Relaxed structures: LaAlSi2

In LaAlSi2, every La atom was replaced by Sc, Nd or Lu. Each began in the structure of LaAlSi2, and the atoms and the lattice relaxed within its symmetry.

LaAlSi2 (P-3m1), relaxed in PBEsol (our DFT code):
{"group": "P-3m1", "cell": {"a": 4.154, "c": 11.289}, "sites": [["Al", "2d", "1/3", "2/3", 0.4174], ["La", "2c", 0, 0, 0.1837], ["Si", "2d", "1/3", "2/3", 0.0051], ["Si", "2d", "1/3", "2/3", 0.6442]]}

LaAlSi2 (P-3m1), relaxed in HSE06 (our DFT code):
{"group": "P-3m1", "cell": {"a": 4.168, "c": 11.449}, "sites": [["Al", "2d", "1/3", "2/3", 0.4185], ["La", "2c", 0, 0, 0.1829], ["Si", "2d", "1/3", "2/3", 0.0047], ["Si", "2d", "1/3", "2/3", 0.6416]]}

LaAlSi2 (P-3m1), relaxed in HISS (our DFT code):
{"group": "P-3m1", "cell": {"a": 4.155, "c": 11.476}, "sites": [["Al", "2d", "1/3", "2/3", 0.4188], ["La", "2c", 0, 0, 0.1824], ["Si", "2d", "1/3", "2/3", 0.0048], ["Si", "2d", "1/3", "2/3", 0.6409]]}

LaAlSi2 (P-3m1), relaxed in rev-vdW-DF2 (CP2K):
{"group": "P-3m1", "cell": {"a": 4.199, "c": 11.426}, "sites": [["Al", "2d", "1/3", "2/3", 0.4169], ["La", "2c", 0, 0, 0.1839], ["Si", "2d", "1/3", "2/3", 0.0061], ["Si", "2d", "1/3", "2/3", 0.6417]]}

ScAlSi2 (P-3m1), relaxed in HSE06 (our DFT code):
{"group": "P-3m1", "cell": {"a": 4.042, "c": 10.036}, "sites": [["Al", "2d", "1/3", "2/3", 0.4084], ["Sc", "2c", 0, 0, 0.1709], ["Si", "2d", "1/3", "2/3", 0.0088], ["Si", "2d", "1/3", "2/3", 0.6639]]}

ScAlSi2 (P-3m1), relaxed in HISS (our DFT code):
{"group": "P-3m1", "cell": {"a": 4.025, "c": 10.051}, "sites": [["Al", "2d", "1/3", "2/3", 0.4086], ["Sc", "2c", 0, 0, 0.1702], ["Si", "2d", "1/3", "2/3", 0.0089], ["Si", "2d", "1/3", "2/3", 0.6632]]}

NdAlSi2 (P-3m1), spin-polarized, relaxed in PBEsol (our DFT code):
{"group": "P-3m1", "cell": {"a": 4.093, "c": 11.009}, "sites": [["Al", "2d", "1/3", "2/3", 0.4164], ["Nd", "2c", 0, 0, 0.1844], ["Si", "2d", "1/3", "2/3", 0.0107], ["Si", "2d", "1/3", "2/3", 0.6497]]}

NdAlSi2 (P-3m1), spin-polarized, relaxed in r2SCAN (our DFT code):
{"group": "P-3m1", "cell": {"a": 4.132, "c": 11.26}, "sites": [["Al", "2d", "1/3", "2/3", 0.4182], ["Nd", "2c", 0, 0, 0.1834], ["Si", "2d", "1/3", "2/3", 0.0086], ["Si", "2d", "1/3", "2/3", 0.6451]]}

NdAlSi2 (P-3m1), spin-polarized, relaxed in HSE06 (our DFT code):
{"group": "P-3m1", "cell": {"a": 4.129, "c": 11.121}, "sites": [["Al", "2d", "1/3", "2/3", 0.4169], ["Nd", "2c", 0, 0, 0.1816], ["Si", "2d", "1/3", "2/3", 0.0072], ["Si", "2d", "1/3", "2/3", 0.6463]]}

NdAlSi2 (P-3m1), spin-polarized, relaxed in HISS (our DFT code):
{"group": "P-3m1", "cell": {"a": 4.116, "c": 11.141}, "sites": [["Al", "2d", "1/3", "2/3", 0.4172], ["Nd", "2c", 0, 0, 0.1809], ["Si", "2d", "1/3", "2/3", 0.0068], ["Si", "2d", "1/3", "2/3", 0.6457]]}

LuAlSi2 (P-3m1), relaxed in PBEsol (our DFT code):
{"group": "P-3m1", "cell": {"a": 4.103, "c": 10.048}, "sites": [["Al", "2d", "1/3", "2/3", 0.4068], ["Lu", "2c", 0, 0, 0.1755], ["Si", "2d", "1/3", "2/3", 0.0073], ["Si", "2d", "1/3", "2/3", 0.6601]]}

LuAlSi2 (P-3m1), relaxed in HSE06 (our DFT code):
{"group": "P-3m1", "cell": {"a": 4.091, "c": 10.427}, "sites": [["Al", "2d", "1/3", "2/3", 0.4115], ["Lu", "2c", 0, 0, 0.1756], ["Si", "2d", "1/3", "2/3", 0.0093], ["Si", "2d", "1/3", "2/3", 0.6561]]}

LuAlSi2 (P-3m1), relaxed in HISS (our DFT code):
{"group": "P-3m1", "cell": {"a": 4.072, "c": 10.427}, "sites": [["Al", "2d", "1/3", "2/3", 0.4117], ["Lu", "2c", 0, 0, 0.1747], ["Si", "2d", "1/3", "2/3", 0.0092], ["Si", "2d", "1/3", "2/3", 0.656]]}

LuAlSi2 (P-3m1), relaxed in rev-vdW-DF2 (CP2K):
{"group": "P-3m1", "cell": {"a": 4.122, "c": 10.184}, "sites": [["Al", "2d", "1/3", "2/3", 0.407], ["Lu", "2c", 0, 0, 0.1733], ["Si", "2d", "1/3", "2/3", 0.0092], ["Si", "2d", "1/3", "2/3", 0.6592]]}

ScAlSi2 (P-3m1), held on the lattice of LaAlSi2, relaxed in PBEsol (our DFT code):
{"group": "P-3m1", "cell": {"a": 4.154, "c": 11.289}, "sites": [["Al", "2d", "1/3", "2/3", 0.4127], ["Sc", "2c", 0, 0, 0.1594], ["Si", "2d", "1/3", "2/3", 0.0103], ["Si", "2d", "1/3", "2/3", 0.6602]]}

ScAlSi2 (P-3m1), held on the lattice of LaAlSi2, relaxed in r2SCAN (our DFT code):
{"group": "P-3m1", "cell": {"a": 4.171, "c": 11.536}, "sites": [["Al", "2d", "1/3", "2/3", 0.4136], ["Sc", "2c", 0, 0, 0.1567], ["Si", "2d", "1/3", "2/3", 0.0101], ["Si", "2d", "1/3", "2/3", 0.6551]]}

ScAlSi2 (P-3m1), held on the lattice of LaAlSi2, relaxed in HSE06 (our DFT code):
{"group": "P-3m1", "cell": {"a": 4.169, "c": 11.446}, "sites": [["Al", "2d", "1/3", "2/3", 0.4107], ["Sc", "2c", 0, 0, 0.1572], ["Si", "2d", "1/3", "2/3", 0.0101], ["Si", "2d", "1/3", "2/3", 0.6569]]}

ScAlSi2 (P-3m1), held on the lattice of LaAlSi2, relaxed in HISS (our DFT code):
{"group": "P-3m1", "cell": {"a": 4.155, "c": 11.474}, "sites": [["Al", "2d", "1/3", "2/3", 0.41], ["Sc", "2c", 0, 0, 0.1559], ["Si", "2d", "1/3", "2/3", 0.0101], ["Si", "2d", "1/3", "2/3", 0.6557]]}
